Relaxed structures: K2PtCl4

In K2PtCl4, one Cl atom in 16 was replaced by S, Se or Br. All runs used one cell of 28 atoms, in which the atoms and the lattice relaxed.

S substituting for Cl in K2PtCl4 (P4/mmm), 1 in 16, spin-polarized, relaxed in r2SCAN:
{"group": "Imm2", "cell": {"a": 10.048, "b": 16.404, "c": 9.97}, "sites": [["Cl", "2a", 0, 0, 0.2344], ["Cl", "2a", 0, 0, 0.7696], ["Cl", "2b", 0, 0.5, 0.7618], ["Cl", "4c", 0.2303, 0, 0.002], ["Cl", "4c", 0.2313, 0.5, 0.9987], ["Cl", "4d", 0, 0.2513, 0.7681], ["Cl", "4d", 0, 0.2529, 0.2327], ["Cl", "8e", 0.2305, 0.2515, 0.0004], ["K", "8e", 0.2459, 0.1244, 0.7516], ["K", "8e", 0.2495, 0.1251, 0.2487], ["Pt", "2a", 0, 0, 0.0021], ["Pt", "2b", 0, 0.5, 0.0021], ["Pt", "4d", 0, 0.252, 0.0005], ["S", "2b", 0, 0.5, 0.2235]]}

S substituting for Cl in K2PtCl4 (P4/mmm), 1 in 16, spin-polarized, relaxed in PBEsol:
{"group": "Imm2", "cell": {"a": 9.943, "b": 16.383, "c": 9.869}, "sites": [["Cl", "2a", 0, 0, 0.2302], ["Cl", "2a", 0, 0, 0.7648], ["Cl", "2b", 0, 0.5, 0.2388], ["Cl", "4c", 0.2308, 0, 0.9975], ["Cl", "4c", 0.2318, 0.5, 0.0017], ["Cl", "4d", 0, 0.2512, 0.2322], ["Cl", "4d", 0, 0.2536, 0.7672], ["Cl", "8e", 0.231, 0.2516, 0.9997], ["K", "8e", 0.2464, 0.1239, 0.2482], ["K", "8e", 0.249, 0.1253, 0.7514], ["Pt", "2a", 0, 0, 0.9974], ["Pt", "2b", 0, 0.5, 0.9993], ["Pt", "4d", 0, 0.2522, 0.9996], ["S", "2b", 0, 0.5, 0.776]]}

Se substituting for Cl in K2PtCl4 (P4/mmm), 1 in 16, spin-polarized, relaxed in r2SCAN:
{"group": "Imm2", "cell": {"a": 10.154, "b": 16.431, "c": 9.933}, "sites": [["Cl", "2a", 0, 0, 0.2354], ["Cl", "2a", 0, 0, 0.7688], ["Cl", "2b", 0, 0.5, 0.7586], ["Cl", "4c", 0.2277, 0, 0.002], ["Cl", "4c", 0.2288, 0.5, 0.9976], ["Cl", "4d", 0, 0.2529, 0.767], ["Cl", "4d", 0, 0.2535, 0.2333], ["Cl", "8e", 0.2282, 0.2518, 0.0002], ["K", "8e", 0.2402, 0.1259, 0.7511], ["K", "8e", 0.2495, 0.1246, 0.2484], ["Pt", "2a", 0, 0, 0.0025], ["Pt", "2b", 0, 0.5, 0.0002], ["Pt", "4d", 0, 0.2528, 0.0004], ["Se", "2b", 0, 0.5, 0.2356]]}

Se substituting for Cl in K2PtCl4 (P4/mmm), 1 in 16, spin-polarized, relaxed in PBEsol:
{"group": "Imm2", "cell": {"a": 10.047, "b": 16.404, "c": 9.833}, "sites": [["Cl", "2a", 0, 0, 0.2311], ["Cl", "2a", 0, 0, 0.7639], ["Cl", "2b", 0, 0.5, 0.2421], ["Cl", "4c", 0.2283, 0, 0.9977], ["Cl", "4c", 0.2293, 0.5, 0.0028], ["Cl", "4d", 0, 0.2528, 0.2333], ["Cl", "4d", 0, 0.2547, 0.7665], ["Cl", "8e", 0.2286, 0.2521, 0.9998], ["K", "8e", 0.2406, 0.1254, 0.2487], ["K", "8e", 0.2491, 0.1248, 0.7518], ["Pt", "2a", 0, 0, 0.9972], ["Pt", "2b", 0, 0.5, 0.0012], ["Pt", "4d", 0, 0.2532, 0.9996], ["Se", "2b", 0, 0.5, 0.7639]]}

Br substituting for Cl in K2PtCl4 (P4/mmm), 1 in 16, relaxed in r2SCAN:
{"group": "Imm2", "cell": {"a": 10.051, "b": 16.563, "c": 9.914}, "sites": [["Br", "2b", 0, 0.5, 0.2449], ["Cl", "2a", 0, 0, 0.234], ["Cl", "2a", 0, 0, 0.7667], ["Cl", "2b", 0, 0.5, 0.7642], ["Cl", "4c", 0.2301, 0, 0.0003], ["Cl", "4c", 0.2306, 0.5, 0.9988], ["Cl", "4d", 0, 0.2495, 0.2332], ["Cl", "4d", 0, 0.2521, 0.7659], ["Cl", "8e", 0.2304, 0.2503, 0.9997], ["K", "8e", 0.2443, 0.1268, 0.7497], ["K", "8e", 0.2497, 0.1245, 0.2494], ["Pt", "2a", 0, 0, 0.0006], ["Pt", "2b", 0, 0.5, 0.9987], ["Pt", "4d", 0, 0.2506, 0.9998]]}

Br substituting for Cl in K2PtCl4 (P4/mmm), 1 in 16, relaxed in PBEsol:
{"group": "Imm2", "cell": {"a": 9.938, "b": 16.569, "c": 9.811}, "sites": [["Br", "2b", 0, 0.5, 0.2454], ["Cl", "2a", 0, 0, 0.2343], ["Cl", "2a", 0, 0, 0.7663], ["Cl", "2b", 0, 0.5, 0.7638], ["Cl", "4c", 0.2308, 0, 0.0003], ["Cl", "4c", 0.2311, 0.5, 0.9988], ["Cl", "4d", 0, 0.2496, 0.2336], ["Cl", "4d", 0, 0.2521, 0.7656], ["Cl", "8e", 0.231, 0.2504, 0.9997], ["K", "8e", 0.2443, 0.1268, 0.7497], ["K", "8e", 0.2497, 0.1245, 0.2494], ["Pt", "2a", 0, 0, 0.0005], ["Pt", "2b", 0, 0.5, 0.9986], ["Pt", "4d", 0, 0.2507, 0.9997]]}
